Relaxed structures: YNi2Ge2

Films of YNi2Ge2 with (100) faces were cut to different thicknesses. Each has the bulk's composition, and bare surfaces. Indices refer to the conventional cell of the ordered crystal (I4/mmm). The in-plane lattice was held at the bulk's, and all atoms relaxed.

The (100) surface of YNi2Ge2 (I4/mmm), 4.1 Å film, relaxed in PBE (Quantum ESPRESSO):
10
Lattice="9.8346 0 0 0 4.0667 0 0 0 15.0355" pbc="T T F"
Ge 1.448 2.033 6.153
Ge 8.387 2.033 6.153
Ni 2.408 0 6.753
Ni 7.427 0 6.753
Y 4.917 2.033 7.112
Y 0 0 7.924
Ni 2.51 2.033 8.282
Ni 7.325 2.033 8.282
Ge 3.469 0 8.883
Ge 6.365 0 8.883

The (100) surface of YNi2Ge2 (I4/mmm), 6.1 Å film, relaxed in PBE (Quantum ESPRESSO):
15
Lattice="9.8346 0 0 0 4.0667 0 0 0 17.0711" pbc="T T F"
Ge 1.356 2.033 6.32
Ge 8.479 2.033 6.32
Y 4.917 2.033 6.63
Ni 2.372 0 6.677
Ni 7.463 0 6.677
Y 0 0 8.536
Ge 3.669 0 8.536
Ge 6.166 0 8.536
Ni 2.396 2.033 8.536
Ni 7.439 2.033 8.536
Ni 2.372 0 10.395
Ni 7.463 0 10.395
Y 4.917 2.033 10.441
Ge 1.356 2.033 10.751
Ge 8.479 2.033 10.751

The (100) surface of YNi2Ge2 (I4/mmm), 8.1 Å film, relaxed in PBE (Quantum ESPRESSO):
20
Lattice="9.8346 0 0 0 4.0667 0 0 0 19.1066" pbc="T T F"
Ge 1.404 2.033 6.217
Ge 8.431 2.033 6.217
Ni 2.425 0 6.688
Ni 7.41 0 6.688
Y 4.917 2.033 6.743
Y 0 0 8.356
Ni 2.435 2.033 8.397
Ni 7.399 2.033 8.397
Ge 3.646 0 8.663
Ge 6.189 0 8.663
Ge 1.272 2.033 10.444
Ge 8.563 2.033 10.444
Ni 2.482 0 10.709
Ni 7.353 0 10.709
Y 4.917 2.033 10.751
Y 0 0 12.364
Ni 2.493 2.033 12.418
Ni 7.342 2.033 12.418
Ge 3.514 0 12.889
Ge 6.321 0 12.889
